Relaxed structures: Ga2SeS

In Ga2SeS, every Ga atom was replaced by Al or In. Each began in the structure of Ga2SeS, and the atoms and the lattice relaxed within its symmetry.

Al2SeS (R3m), relaxed in LDA (GPAW):
{"group": "R3m", "cell": {"a": 3.61, "c": 23.769}, "sites": [["Al", "3a", 0, 0, 0.0557], ["Al", "3a", 0, 0, 0.9478], ["S", "3a", 0, 0, 0.4321], ["Se", "3a", 0, 0, 0.2304]]}

In2SeS (R3m), relaxed in LDA (GPAW):
{"group": "R3m", "cell": {"a": 3.888, "c": 23.943}, "sites": [["In", "3a", 0, 0, 0.0587], ["In", "3a", 0, 0, 0.9445], ["S", "3a", 0, 0, 0.4394], ["Se", "3a", 0, 0, 0.2234]]}

Al2SeS (R3m), held on the lattice of Ga2SeS, relaxed in r2SCAN+D3(BJ) (VASP):
{"group": "R3m", "cell": {"a": 3.667, "c": 23.631}, "sites": [["Al", "3a", 0, 0, 0.0561], ["Al", "3a", 0, 0, 0.9475], ["S", "3a", 0, 0, 0.431], ["Se", "3a", 0, 0, 0.2314]]}

Al2SeS (R3m), held on the lattice of Ga2SeS, relaxed in PBE+D3(BJ) (VASP):
{"group": "R3m", "cell": {"a": 3.682, "c": 23.428}, "sites": [["Al", "3a", 0, 0, 0.0527], ["Al", "3a", 0, 0, 0.9435], ["S", "3a", 0, 0, 0.5676], ["Se", "3a", 0, 0, 0.7702]]}

Al2SeS (R3m), held on the lattice of Ga2SeS, relaxed in LDA (GPAW):
{"group": "R3m", "cell": {"a": 3.643, "c": 23.153}, "sites": [["Al", "3a", 0, 0, 0.0533], ["Al", "3a", 0, 0, 0.9431], ["S", "3a", 0, 0, 0.5664], ["Se", "3a", 0, 0, 0.7712]]}
